Fe4Ti3Si (Im-3m)

This crystal was modelled from FeSi (Pm-3m) by replacing 75% of the Si by Ge in an ordered pattern, then replacing Ge by Ti.

How was it computed?
VASP relaxed the cell in r2SCAN, with PBE PAW potentials (Si, Ti_sv, Fe), a 500 eV cutoff, Gaussian smearing of 0.1 eV. That geometry also served for LDA (GPAW). A copy was also relaxed with PBEsol (VASP) and the machine-learned potential MACE-MPA-0.

Computing times, on virtual CPUs of a shared AMD EPYC server
Method | k-points | One run
r2SCAN (VASP) | 10×10×10 | not given
r2SCAN (GPAW) | 10×10×10 | 1.9 min on 6 CPUs
PBEsol (VASP) | 10×10×10 | not given
LDA (GPAW) | 10×10×10 | 4.1 min on 2 CPUs
MS2 (VASP) | 10×10×10 | not given
TASK (VASP) | 10×10×10 | not given
HSE06 (VASP) | 8×8×8 | not given
RPA@PBEsol (VASP) | n/a | not given
MACE-MPA-0 | n/a | under 1 s on 1 CPU
PBEsol+DMFT (w2dynamics) | 14×14×14 | not given
One run is the wall time to compute the 8-atom cell from scratch, at fixed geometry with those k-points, plus any analysis of its bands, orbitals and charges, which differs between methods. HSE06 (VASP) takes its exact exchange from every second k-point along each axis. The RPA's time for a cell covers about twenty starts of its program, on the primitive cell and several k-meshes, which count as one run. DMFT's k-points and times are for primitive cells, which can have fewer atoms, and one run covers its bands and all the iterations of its loop.

The properties listed below are for a state with no moment on Fe. The density of states is a broadened average over interpolated bands, and can be 20% or more from the value at the Fermi level itself.

Where are the atoms?
The crystal is cubic (Im-3m). Its primitive cell in fractional coordinates:
a, b, c = 4.992, 4.992, 4.992 Å; α, β, γ = 70.53°, 70.53°, 109.47°
Ti 0.5 0 0
Ti 0.5 0.5 0.5
Ti 0 0 0.5
Si 0 0.5 0
Fe 0 0 0
Fe 0 0.5 0.5
Fe 0.5 0 0.5
Fe 0.5 0.5 0

What does the calculation predict?
Property | r2SCAN | PBEsol | MACE-MPA-0 | LDA
Formation energy (eV/atom) | −0.341 | −0.612 | −0.468 | n/a
Volume per atom (Å³) | 11.97 | 11.73 | 11.99 | n/a
Bulk modulus (GPa) | n/a | n/a | 203 | n/a
Density of states at E_F (states/eV per atom) | 0.10 | 0.19 | n/a | 0.22

It has no band gap in r2SCAN, and the states at the Fermi level are mainly Fe d and Ti d. It has none in HSE06 either. Dynamical mean-field theory (PBEsol+DMFT in w2dynamics; U = 6.6 eV and J = 0.82 eV on Fe d; U = 3.7 eV and J = 0.57 eV on Ti d) describes the paramagnet at 600 K. Such results depend on U and J. The paramagnet is a Fermi liquid. It has a mass enhancement of 1.3 and no large unscreened d moment.

What is known of its stability?
At 0 K, MACE-MPA-0 finds no imaginary vibration in a supercell of 64 atoms. The RPA's numerical error is about 5 meV per atom in a crystal with a clear gap and 15 in one without (40 in a magnetic metal), or at times three times that, so it doesn't resolve smaller differences. Its formation energies count from magnetic elements whose own energies can be 0.1 to 0.2 eV per atom off. In RPA@PBEsol (VASP), at the r2SCAN geometry and so with some strain energy, this crystal's formation energy from the elements is −0.450 eV/atom.